Monoclinic CsRb2InBrCl3 from first principles

This crystal was derived from CsRb2InBr4 (P2/m) by replacing 75% of the Br by Cl in an ordered pattern.

Our DFT code relaxed the cell in r2SCAN, with our DFT code's soft PAW datasets, plane waves to 500 eV, Gaussian smearing of 0.02 eV. A copy was also relaxed with the hybrid HSE06 (VASP) and PBEsol (our DFT code).

Computing times, on virtual CPUs of a shared AMD EPYC server
Method | k-points | One run
r2SCAN (our DFT code) | 3×5×3 | 68 s on 1 CPU
PBEsol (our DFT code) | 3×5×3 | 44 s on 1 CPU
r2SCAN+rVV10 (our DFT code) | 3×5×3 | 58 s on 1 CPU
HSE06 (VASP) | 2×3×2 | not given
One run is the wall time to compute the 8-atom cell from scratch, at fixed geometry with those k-points, plus any analysis of its bands, orbitals and charges, which differs between methods. Semilocal runs correct the energies, forces and stresses of HSE06 (VASP) for a coarse k-mesh, and a single run's time leaves them out.

A machine-learned potential finds that this structure, once disturbed, distorts and gains at least 7 meV per atom. The formation energy's elemental references include the Br2 molecule. The HSE06 k-mesh is coarse, which can put its gap about 0.05 eV off.

data_CsRb2InBrCl3
_symmetry_space_group_name_H-M 'Pm'
_symmetry_Int_Tables_number 6
_cell_length_a 8.216
_cell_length_b 4.765
_cell_length_c 8.299
_cell_angle_alpha 90
_cell_angle_beta 109.17
_cell_angle_gamma 90
loop_
_atom_site_label
_atom_site_fract_x
_atom_site_fract_y
_atom_site_fract_z
Cl1 0.2603 0 0.742
Cl2 0.7422 0 0.2452
Cl3 0.2559 0.5 0.2726
Br1 0.7282 0.5 0.7539
Rb1 0.999 0.5 0.4978
Rb2 0.4922 0 0.4857
In1 0.5016 0.5 0.9913
Cs1 0.0207 0 0.0115

Property | r2SCAN | HSE06 | PBEsol
Band gap (eV) | 3.75 | 4.34 | 3.27
Formation energy (eV/atom) | −1.854 | −1.708 | −1.647
Volume per atom (Å³) | 38.36 | 39.25 | 36.73
Harmonic-mean electron mass (m_e) | 0.733 | 0.699 | 0.675

In r2SCAN the gap is indirect; the valence edge is mainly In s and Cl p; the conduction edge is mainly In p. Local-orbital LDA in the program SIESTA disagrees on the volume per atom, giving 33.73 Å³. SCAN+rVV10 in the program VASP has no result, as its relaxation didn't settle in 14 steps.

At 0 K, r2SCAN finds it unstable, with imaginary vibration at the zone centre (down to 36i cm⁻¹).